Computed properties of AuPSn2O6 (Pmm2)

This crystal was modelled from AuSbSn2O6 (Pmm2; itself made from PbTiO3 by substitution) by replacing Sb by P.

The geometry is from PBE (VASP, 520 eV cutoff) under symmetry constraints. Values from the machine-learned potential MACE-MPA-0 follow a separate relaxation.

Computing times, on virtual CPUs of a shared server
Method | k-points | One run
PBE (VASP) | 7×3×7 | 2.3 min on 1 CPU
MACE-MPA-0 | n/a | under 1 s on 1 CPU
One run is the wall time to compute the 10-atom cell from scratch, at fixed geometry with those k-points, plus any analysis of its bands, orbitals and charges, which differs between methods.

A machine-learned potential finds that this structure, once disturbed, distorts and gains at least 158 meV per atom. The formation energy's elemental references include orthorhombic P.

Method | Band gap (eV) | Formation energy (eV/atom) | Volume per atom (Å³)
PBE | 0.24 | −0.971 | 13.45
MACE-MPA-0 | n/a | −1.125 | 13.53

At 0 K, MACE-MPA-0 finds it unstable, with imaginary vibration at the zone centre (down to 410i cm⁻¹).

Orthorhombic, Pmm2 (No. 25), with a = 3.991 Å, b = 8.323 Å, c = 4.050 Å
O 1c (1/2, 0, 0.488), 2g (0, 0.335, 0.483), 2h (1/2, 0.218, 0.975), 1d (1/2, 1/2, 0.593)
Sn 2h (1/2, 0.242, 0.468)
P 1b (0, 1/2, 0.722)
Au 1a (0, 0, 0.966)

Sn has 6 O at 2.01 to 2.21 Å; P has 4 O at 1.68 to 2.06 Å; Au has 8 O at 2.70 to 2.91 Å.